Relaxed structures: KNaH2S2

In KNaH2S2, a fraction x of the S atoms was replaced by Se. Every composition used one cell of 12 atoms with 4 of these sites, and the atoms and the lattice relaxed.

KNaH2S2 (Pm), relaxed in r2SCAN:
{"group": "Pm", "cell": {"a": 4.149, "b": 4.773, "c": 6.308, "beta": 100.62}, "sites": [["H", "1a", 0.5218, 0, 0.3944], ["H", "1b", 0.4528, 0.5, 0.6106], ["K", "1a", 0.2443, 0, 0.7647], ["Na", "1b", 0.7955, 0.5, 0.2375], ["S", "1a", 0.2359, 0, 0.2534], ["S", "1b", 0.7495, 0.5, 0.7395]]}

K2Na2H4SeS3 (Cm), relaxed in PBE:
{"group": "Cm", "cell": {"a": 8.489, "b": 9.738, "c": 7.085, "beta": 115.38}, "sites": [["H", "2a", 0.4267, 0, 0.3684], ["H", "2a", 0.4513, 0.5, 0.4143], ["H", "4b", 0.0715, 0.2467, 0.6046], ["K", "2a", 0.2506, 0.5, 0.7524], ["K", "2a", 0.2679, 0, 0.7779], ["Na", "4b", 0.2239, 0.2606, 0.2556], ["S", "2a", 0.0192, 0.5, 0.2526], ["S", "4b", 0.4911, 0.2527, 0.7338], ["Se", "2a", 0.0114, 0, 0.2463]]}

KNaH2SeS (Pm), relaxed in r2SCAN:
{"group": "Pm", "cell": {"a": 4.266, "b": 5.105, "c": 6.281, "beta": 99.66}, "sites": [["H", "1a", 0.4902, 0, 0.3591], ["H", "1b", 0.4306, 0.5, 0.6208], ["K", "1a", 0.2575, 0, 0.7698], ["Na", "1b", 0.8763, 0.5, 0.2556], ["S", "1a", 0.1874, 0, 0.2552], ["Se", "1b", 0.7579, 0.5, 0.7396]]}

KNaH2SeS (Pm), relaxed in PBE:
{"group": "Pm", "cell": {"a": 4.405, "b": 5.225, "c": 6.311, "beta": 99.31}, "sites": [["H", "1a", 0.4663, 0, 0.3453], ["H", "1b", 0.4426, 0.5, 0.6201], ["K", "1a", 0.2566, 0, 0.7726], ["Na", "1b", 0.9086, 0.5, 0.2659], ["S", "1a", 0.165, 0, 0.2554], ["Se", "1b", 0.7609, 0.5, 0.7407]]}

K2Na2H4Se3S (Cm), relaxed in PBE:
{"group": "Cm", "cell": {"a": 8.702, "b": 10.466, "c": 7.162, "beta": 117.55}, "sites": [["H", "2a", 0.4216, 0, 0.3285], ["H", "2a", 0.4443, 0.5, 0.381], ["H", "4b", 0.0926, 0.2468, 0.6239], ["K", "2a", 0.2446, 0.5, 0.7554], ["K", "2a", 0.2649, 0, 0.7767], ["Na", "4b", 0.1932, 0.2592, 0.2629], ["S", "2a", 0.039, 0.5, 0.2533], ["Se", "2a", 0.0331, 0, 0.2472], ["Se", "4b", 0.4905, 0.2541, 0.7422]]}

KNaH2Se2 (Pm), relaxed in r2SCAN:
{"group": "Pm", "cell": {"a": 4.3, "b": 4.971, "c": 6.551, "beta": 101.09}, "sites": [["H", "1a", 0.5342, 0, 0.3964], ["H", "1b", 0.4453, 0.5, 0.6124], ["K", "1a", 0.2525, 0, 0.7563], ["Na", "1b", 0.7757, 0.5, 0.2405], ["Se", "1a", 0.2328, 0, 0.2458], ["Se", "1b", 0.7595, 0.5, 0.7486]]}
